Relaxed structures: CdCrF4

Shear strain was applied to CdCrF4 between [110] and [001]. The strain is the decrease of the right angle between them, in hundredths of a radian. Indices refer to the conventional cell of the ordered crystal (I4/mcm). Only the atoms relaxed in the strained cells.

CdCrF4 (I4/mcm), +1.5% shear strain between [110] and [001], spin-polarized, relaxed in PBE (VASP):
{"group": "C2/m", "cell": {"a": 7.757, "b": 7.757, "c": 6.547, "beta": 125.46}, "sites": [["Cd", "4h", 0, 0.2506, 0.5], ["Cr", "2a", 0, 0, 0], ["Cr", "2b", 0, 0.5, 0], ["F", "4i", 0.0542, 0, 0.7398], ["F", "4i", 0.188, 0.5, 0.7427], ["F", "8j", 0.1299, 0.3162, 0.2587]]}

CdCrF4 (I4/mcm), +3% shear strain between [110] and [001], spin-polarized, relaxed in PBE (VASP):
{"group": "C2/m", "cell": {"a": 7.757, "b": 7.757, "c": 6.5, "beta": 124.89}, "sites": [["Cd", "4h", 0, 0.2513, 0.5], ["Cr", "2a", 0, 0, 0], ["Cr", "2b", 0, 0.5, 0], ["F", "4i", 0.054, 0, 0.7384], ["F", "4i", 0.1892, 0.5, 0.7442], ["F", "8j", 0.1304, 0.3162, 0.2586]]}

CdCrF4 (I4/mcm), +4.5% shear strain between [110] and [001], spin-polarized, relaxed in PBE (VASP):
{"group": "C2/m", "cell": {"a": 7.759, "b": 7.757, "c": 6.454, "beta": 124.33}, "sites": [["Cd", "4h", 0, 0.2519, 0.5], ["Cr", "2a", 0, 0, 0], ["Cr", "2b", 0, 0.5, 0], ["F", "4i", 0.054, 0, 0.7371], ["F", "4i", 0.1903, 0.5, 0.7457], ["F", "8j", 0.1308, 0.3162, 0.2584]]}
